Relaxed structures: Lu2FeS4

In Lu2FeS4, one S atom in 16 was replaced by Se or Br. All runs used one cell of 28 atoms, in which the atoms and the lattice relaxed.

Lu2FeS4 (Fd-3m), spin-polarized, relaxed in PBEsol:
{"group": "Fd-3m", "origin": 2, "cell": {"a": 10.628}, "sites": [["Fe", "8b", 0.125, 0.125, 0.625], ["Lu", "16c", 0, 0, 0], ["S", "32e", 0.0009, 0.0009, 0.2491]]}

Se substituting for S in Lu2FeS4 (Fd-3m), 1 in 16, spin-polarized, relaxed in PBEsol:
28
Lattice="-5.3316 -5.3316 -0.0051 -5.3265 5.3265 0 -0.0051 -0.0051 -10.6578" pbc="T T T"
Fe -5.241 -5.241 -10.562
S -6.686 -3.973 -9.302
S -9.3 -1.359 -9.302
Lu -6.656 -1.33 -9.309
S -4.011 -1.328 -9.346
S -6.654 1.315 -9.346
Lu -4.002 1.324 -9.332
Fe -2.675 -2.675 -8.007
Lu -6.668 -3.997 -6.661
S -4.014 -4.014 -6.659
Lu -9.323 -1.341 -6.661
S -6.673 -1.347 -6.663
S -1.321 -1.321 -6.688
S -3.99 1.337 -6.679
Fe -5.33 -0.003 -5.335
Lu -1.353 -1.353 -4.055
Lu -4.012 -4.012 -4.009
S -4.001 -1.36 -3.999
S -6.686 1.325 -3.999
S -1.332 1.305 -4.012
S -4.021 3.994 -4.012
Fe -2.681 2.645 -2.676
S -3.98 -3.98 -1.362
S -6.68 -1.354 -1.313
Lu -4.042 -1.341 -1.348
Se -1.292 -1.292 -1.302
Lu -6.668 1.284 -1.348
S -4.019 1.308 -1.328

Se substituting for S in Lu2FeS4 (Fd-3m), 1 in 16, spin-polarized, relaxed in HSE06:
28
Lattice="-5.4592 -5.4592 -0.0056 -5.4551 5.4551 0 -0.0056 -0.0056 -10.904" pbc="T T T"
Fe -5.367 -5.367 -10.819
S -4.145 -1.333 -9.595
S -6.788 1.31 -9.595
S -6.875 -4.044 -9.482
S -9.499 -1.42 -9.482
Lu -6.822 -1.367 -9.527
Lu -4.101 1.355 -9.548
Fe -2.736 -2.736 -8.193
S -4.057 1.398 -6.855
Lu -6.833 -4.091 -6.81
S -4.142 -4.142 -6.783
Lu -9.546 -1.378 -6.81
S -6.867 -1.411 -6.843
S -1.324 -1.324 -6.801
Fe -5.461 -0.006 -5.457
Lu -4.106 -4.106 -4.104
S -4.063 -1.422 -4.07
Lu -1.381 -1.381 -4.138
S -1.33 1.31 -4.129
S -6.877 1.392 -4.07
S -4.145 4.125 -4.129
Fe -2.746 2.709 -2.74
S -4.043 -4.043 -1.424
Lu -4.136 -1.366 -1.384
Se -1.358 -1.358 -1.363
Lu -6.821 1.319 -1.384
S -6.807 -1.352 -1.324
S -4.145 1.31 -1.333

Br substituting for S in Lu2FeS4 (Fd-3m), 1 in 16, spin-polarized, relaxed in PBEsol:
28
Lattice="-5.331 -5.331 0.0054 -5.3375 5.3375 0 0.0054 0.0054 -10.6632" pbc="T T T"
Fe -5.068 -5.068 -10.397
S -3.994 -1.326 -9.376
S -6.664 1.344 -9.376
Lu -6.648 -1.311 -9.274
Lu -4.007 1.33 -9.329
S -1.374 1.381 -9.298
S -3.956 3.963 -9.298
Fe -2.679 -2.679 -8.015
Lu -6.664 -3.973 -6.652
S -4.011 -4.011 -6.659
Lu -9.31 -1.326 -6.652
S -1.305 -1.305 -6.731
S -3.986 1.352 -6.685
S -6.661 -1.323 -6.636
Fe -5.313 0.025 -5.316
Lu -1.363 -1.363 -4.16
Lu -4.014 -4.014 -4.021
S -3.992 -1.363 -3.982
S -6.7 1.346 -3.982
S -1.338 1.276 -4.005
S -4.062 4 -4.005
Fe -2.709 2.628 -2.705
S -3.961 -3.961 -1.382
Lu -4.124 -1.347 -1.352
Lu -6.685 1.214 -1.352
S -6.712 -1.375 -1.295
Br -1.259 -1.259 -1.275
S -4.042 1.296 -1.338

Br substituting for S in Lu2FeS4 (Fd-3m), 1 in 16, spin-polarized, relaxed in r2SCAN (doubtful: the run may have ended in a false, metastable or unconverged electronic or spin state):
28
Lattice="-5.4266 -5.4266 0.0012 -5.4315 5.4315 0 0.0012 0.0012 -10.8043" pbc="T T T"
Fe -5.149 -5.149 -10.52
S -4.098 -1.331 -9.518
S -6.762 1.333 -9.518
Lu -4.08 1.352 -9.464
S -6.844 -4.004 -9.403
S -9.436 -1.412 -9.403
Lu -6.775 -1.344 -9.405
Fe -2.729 -2.729 -8.121
S -1.313 -1.313 -6.793
S -4.036 1.395 -6.786
S -4.109 -4.109 -6.733
Lu -6.791 -4.046 -6.74
Lu -9.478 -1.359 -6.74
S -6.81 -1.378 -6.743
Fe -5.414 0.017 -5.401
Lu -1.386 -1.386 -4.21
Lu -4.086 -4.086 -4.071
S -1.334 1.277 -4.07
S -4.154 4.098 -4.07
S -4.035 -1.407 -4.028
S -6.839 1.396 -4.028
Fe -2.763 2.669 -2.75
S -4.003 -4.003 -1.404
Lu -4.206 -1.371 -1.379
Lu -6.803 1.226 -1.379
S -6.809 -1.377 -1.314
Br -1.315 -1.315 -1.307
S -4.141 1.29 -1.347

Br substituting for S in Lu2FeS4 (Fd-3m), 1 in 16, spin-polarized, relaxed in HSE06:
28
Lattice="-5.4594 -5.4594 -0.0009 -5.4655 5.4655 0 -0.0009 -0.0009 -10.9002" pbc="T T T"
Fe -5.179 -5.179 -10.616
S -4.133 -1.323 -9.609
S -6.788 1.332 -9.609
S -6.894 -4.015 -9.463
S -9.481 -1.428 -9.463
Lu -6.841 -1.375 -9.492
Lu -4.079 1.386 -9.547
Fe -2.751 -2.751 -8.215
Lu -6.825 -4.076 -6.835
S -4.131 -4.131 -6.767
Lu -9.542 -1.36 -6.835
S -6.858 -1.393 -6.801
S -1.322 -1.322 -6.833
S -4.054 1.412 -6.841
Fe -5.447 0.019 -5.467
Lu -1.399 -1.399 -4.235
Lu -4.107 -4.107 -4.084
S -4.058 -1.415 -4.052
S -1.338 1.279 -4.122
S -6.88 1.407 -4.052
S -4.187 4.127 -4.122
Fe -2.79 2.676 -2.782
S -4.021 -4.021 -1.443
Lu -4.225 -1.404 -1.378
Lu -6.87 1.24 -1.378
S -4.18 1.286 -1.353
S -6.848 -1.383 -1.323
Br -1.332 -1.332 -1.347
